Relaxed structures: CdHg2Te3

Films of CdHg2Te3 with (110) faces were cut to different thicknesses. Each has the bulk's composition, and bare surfaces. Indices refer to the conventional cell of the ordered crystal (F222). On the tetragonal axes of the simpler crystal in which Cd and Hg aren't told apart, (110) is of the type {112}. The in-plane lattice was held at the bulk's, and all atoms relaxed.

CdHg2Te3 (F222), relaxed in r2SCAN:
{"group": "F222", "cell": {"a": 3.359, "b": 8.167, "c": 24.659}, "sites": [["Cd", "4c", 0.25, 0.25, 0.25], ["Hg", "8h", 0.25, 0.25, 0.5828], ["Te", "4a", 0, 0, 0], ["Te", "8g", 0, 0, 0.3294]]}

The (110) surface of CdHg2Te3 (F222), 4.5 Å film, relaxed in PBEsol:
18
Lattice="4.3595 0 0 0 24.4177 0 0 0 16.0103" pbc="T T F"
Te 1.037 4.02 5.624
Cd 3.219 5.482 6.376
Hg 1.435 22.871 6.614
Te 3.659 11.825 6.736
Te 3.578 20.545 6.693
Hg 1.91 14.213 6.876
Te 3.153 0.537 8.005
Hg 0.974 2.439 8.005
Te 3.153 7.776 8.005
Hg 0.974 9.701 8.005
Te 3.153 16.703 8.005
Cd 0.974 18.588 8.005
Hg 0.037 14.213 9.134
Te 2.648 11.825 9.274
Te 2.728 20.545 9.317
Hg 0.512 22.871 9.396
Cd 3.088 5.482 9.634
Te 0.911 4.02 10.386

The (110) surface of CdHg2Te3 (F222), 4.5 Å film, relaxed in r2SCAN:
18
Lattice="4.4151 0 0 0 24.6596 0 0 0 16.0103" pbc="T T F"
Te 1.035 4.085 5.58
Cd 3.245 5.536 6.322
Hg 1.463 23.152 6.599
Te 3.677 11.876 6.725
Te 3.636 20.742 6.696
Hg 1.93 14.334 6.861
Te 3.194 0.627 8.005
Hg 0.986 2.513 8.005
Te 3.194 7.817 8.005
Hg 0.986 9.754 8.005
Te 3.194 16.862 8.005
Cd 0.986 18.749 8.005
Hg 0.042 14.334 9.149
Te 2.71 11.876 9.286
Te 2.751 20.742 9.314
Hg 0.509 23.152 9.411
Cd 3.143 5.536 9.688
Te 0.937 4.085 10.43

The (110) surface of CdHg2Te3 (F222), 6.0 Å film, relaxed in PBEsol:
24
Lattice="4.3595 0 0 0 24.4177 0 0 0 17.5155" pbc="T T F"
Te 0.435 4.462 5.589
Te 0.445 19.956 5.589
Hg 1.367 2.022 6.098
Hg 1.376 22.395 6.099
Te 3.063 0.004 6.507
Te 0.17 12.211 7.127
Cd 2.603 5.179 7.243
Cd 2.612 19.237 7.243
Hg 1.675 10.03 7.489
Hg 1.683 14.386 7.489
Te 3.432 7.988 7.632
Te 3.44 16.428 7.632
Te 2.264 4.219 9.884
Te 2.272 20.197 9.883
Hg 4.021 2.178 10.026
Hg 4.029 22.238 10.026
Cd 3.091 7.028 10.273
Cd 3.101 17.388 10.272
Te 1.174 0.002 10.389
Te 2.641 12.213 11.009
Hg 4.327 10.187 11.417
Hg 4.337 14.231 11.418
Te 0.9 7.747 11.926
Te 0.909 16.671 11.926

The (110) surface of CdHg2Te3 (F222), 6.0 Å film, relaxed in r2SCAN:
24
Lattice="4.4151 0 0 0 24.6596 0 0 0 17.5155" pbc="T T F"
Te 0.449 4.529 5.511
Te 0.451 20.131 5.511
Hg 1.36 2.083 6.054
Hg 1.363 22.576 6.054
Te 2.974 0.001 6.488
Te 0.354 12.33 6.953
Cd 2.643 5.271 7.171
Cd 2.646 19.389 7.171
Hg 1.841 10.164 7.468
Hg 1.842 14.495 7.468
Te 3.507 8.056 7.689
Te 3.509 16.603 7.69
Te 2.268 4.274 9.826
Te 2.27 20.386 9.826
Hg 3.934 2.165 10.048
Hg 3.936 22.494 10.048
Cd 3.131 7.059 10.345
Cd 3.133 17.6 10.345
Te 1.007 0 10.562
Te 2.803 12.331 11.027
Hg 4.414 10.247 11.461
Hg 0.001 14.413 11.462
Te 0.91 7.801 12.004
Te 0.912 16.859 12.005

The (110) surface of CdHg2Te3 (F222), 7.5 Å film, relaxed in PBEsol:
30
Lattice="4.3595 0 0 0 24.4177 0 0 0 19.0206" pbc="T T F"
Te 2.68 16.206 6.467
Te 2.764 24.288 6.519
Te 3.589 4.04 6.625
Cd 1.398 6.091 6.722
Te 3.662 12.097 6.696
Te 3.74 20.081 6.689
Hg 1.006 1.912 6.776
Hg 0.922 14.232 6.833
Hg 1.072 22.208 6.838
Te 3.63 7.939 7.458
Cd 1.243 18.219 7.696
Hg 1.015 10.143 8.076
Te 2.55 4.168 9.51
Cd 0.371 6.216 9.51
Te 2.55 12.124 9.51
Hg 0.371 16.173 9.51
Te 2.55 20.06 9.51
Hg 0.371 23.137 9.51
Hg 4.085 10.143 10.944
Cd 3.857 18.219 11.325
Te 1.471 7.939 11.562
Hg 4.095 1.912 12.245
Hg 4.179 14.232 12.187
Hg 4.029 22.208 12.183
Cd 3.703 6.091 12.299
Te 1.439 12.097 12.325
Te 1.361 20.081 12.331
Te 1.512 4.04 12.395
Te 2.336 24.288 12.502
Te 2.421 16.206 12.554

The (110) surface of CdHg2Te3 (F222), 7.5 Å film, relaxed in r2SCAN:
30
Lattice="4.4151 0 0 0 24.6596 0 0 0 19.0206" pbc="T T F"
Te 2.605 24.452 6.18
Te 2.574 16.396 6.265
Hg 0.958 1.911 6.644
Te 3.637 4.095 6.583
Cd 1.486 6.14 6.64
Te 3.698 12.227 6.648
Te 3.755 20.24 6.645
Hg 0.826 14.425 6.692
Hg 0.86 22.479 6.699
Te 3.818 7.989 7.388
Cd 1.248 18.402 7.624
Hg 0.991 10.283 8.06
Te 2.583 4.215 9.51
Cd 0.375 6.259 9.51
Te 2.583 12.232 9.51
Hg 0.375 16.287 9.51
Te 2.583 20.186 9.51
Hg 0.375 23.463 9.51
Hg 4.175 10.283 10.961
Cd 3.917 18.402 11.397
Te 1.347 7.989 11.633
Hg 4.34 14.425 12.329
Hg 4.306 22.479 12.321
Hg 4.208 1.911 12.377
Te 1.529 4.095 12.438
Cd 3.68 6.14 12.381
Te 1.468 12.227 12.372
Te 1.41 20.24 12.375
Te 2.592 16.396 12.756
Te 2.561 24.452 12.84

The (110) surface of CdHg2Te3 (F222), 9.0 Å film, relaxed in PBEsol:
36
Lattice="4.3595 0 0 0 24.4177 0 0 0 20.5258" pbc="T T F"
Te 3.626 4.215 6.004
Hg 1.11 14.883 6.56
Hg 0.545 1.937 6.9
Te 2.884 19.617 6.99
Cd 0.772 17.655 7.065
Cd 0.759 6.326 7.165
Te 3.198 12.596 7.231
Te 2.519 0.092 7.351
Hg 0.695 21.92 7.355
Te 2.769 8.238 7.617
Hg 0.946 10.625 7.553
Te 2.381 4.179 8.645
Te 3.255 16.247 8.943
Te 2.443 20.043 9.898
Hg 0.572 14.302 9.997
Cd 4.186 5.982 10.068
Hg 4.207 22.43 10.073
Te 2.593 12.369 10.204
Te 1.905 0.16 10.322
Hg 3.926 2.093 10.529
Hg 0.29 10.221 10.453
Cd 0.312 18.19 10.458
Te 2.055 7.834 10.628
Te 1.242 4.039 11.583
Te 2.117 16.387 11.881
Te 1.728 20.447 12.908
Hg 3.552 22.834 12.972
Hg 3.803 9.711 13.171
Te 1.979 12.301 13.175
Te 1.3 0.387 13.295
Cd 3.739 18.534 13.361
Cd 3.725 5.446 13.461
Te 1.614 7.409 13.536
Hg 3.952 14.146 13.626
Hg 3.388 2.674 13.966
Te 0.871 16.424 14.522
